Relaxed structures: Ti2TaNbSi8

One point defect at a time was put into Ti2TaNbSi8: Si vacancy (site 3 of 6); Si vacancy (site 4 of 6); Nb-on-Ti antisite. The perfect cell has 24 atoms. Its lattice was held, and the atoms relaxed.

A neutral Si vacancy (site 3 of 6) in Ti2TaNbSi8 (Cm), 24-atom cell, relaxed in PBEsol (VASP):
23
Lattice="7.0505 0 -0.0026 0 -7.1612 0 -1.7601 3.5806 -6.7738" pbc="T T T"
Si 2.645 -3.545 -5.942
Si 2.641 -0.035 -5.941
Si -0.885 -3.603 -5.809
Si -0.878 0.022 -5.815
Ti 0.942 1.794 -5.452
Ti 4.345 1.788 -5.46
Ti 0.879 -1.794 -5.388
Ti 4.408 -1.789 -5.395
Si 0.8 -3.668 -3.433
Si 4.494 -3.677 -3.433
Si -0.875 -1.788 -3.42
Si 2.637 -1.79 -3.435
Si 0.803 0.085 -3.437
Si 4.49 0.092 -3.435
Si 2.638 1.792 -3.445
Nb 2.633 -3.59 -1.424
Ta 6.184 -3.538 -1.383
Ta 2.635 0.014 -1.429
Nb 6.185 -0.044 -1.383
Si 4.462 -5.371 -0.853
Si 0.839 -5.372 -0.736
Si 0.902 -1.789 -0.697
Si 4.389 -1.79 -0.739

A neutral Si vacancy (site 4 of 6) in Ti2TaNbSi8 (Cm), 24-atom cell, relaxed in PBEsol (VASP):
23
Lattice="7.0505 0 -0.0026 0 -7.1612 0 -1.7601 3.5806 -6.7738" pbc="T T T"
Si -0.85 0 -5.959
Si 2.711 -3.581 -5.873
Si 2.612 0 -5.941
Si -0.963 -3.581 -5.723
Ti 0.891 -1.826 -5.399
Ti 4.394 -1.732 -5.445
Ti 4.394 1.732 -5.445
Ti 0.891 1.826 -5.399
Si 0.887 0 -3.452
Si 2.724 -5.288 -3.433
Si 6.084 -5.28 -3.427
Si 0.891 -3.581 -3.423
Si 2.724 -1.873 -3.433
Si 6.084 -1.881 -3.427
Si 4.406 0 -3.446
Ta 2.651 0 -1.455
Nb 2.595 -3.581 -1.371
Ta 6.23 -3.581 -1.375
Nb 6.174 0 -1.44
Si 4.412 -5.357 -0.802
Si 4.412 -1.804 -0.802
Si 0.886 -5.427 -0.699
Si 0.886 -1.734 -0.699

A neutral Nb-on-Ti antisite in Ti2TaNbSi8 (Cm), 24-atom cell, relaxed in PBEsol (VASP):
24
Lattice="7.0505 0 -0.0026 0 -7.1612 0 -1.7601 3.5806 -6.7738" pbc="T T T"
Si -0.901 -3.593 -5.918
Si 2.668 -3.59 -5.909
Si -0.895 0.013 -5.918
Si 2.662 0.011 -5.909
Ti 4.414 -1.787 -5.364
Ti 0.883 1.796 -5.374
Ti 4.409 1.787 -5.375
Nb 0.879 -1.794 -5.346
Si 4.408 -3.582 -3.45
Si 0.881 -3.597 -3.42
Si 2.665 -1.789 -3.4
Si 6.15 -1.792 -3.4
Si 0.882 0.017 -3.426
Si 4.408 0.001 -3.446
Si -0.882 1.792 -3.439
Si 2.647 1.789 -3.441
Nb 2.651 -3.593 -1.444
Ta 6.164 -3.581 -1.437
Ta 2.645 0.011 -1.442
Nb 6.169 0.001 -1.441
Si 0.873 -5.371 -0.757
Si 4.416 -5.372 -0.757
Si 0.888 -1.791 -0.76
Si 4.4 -1.79 -0.745
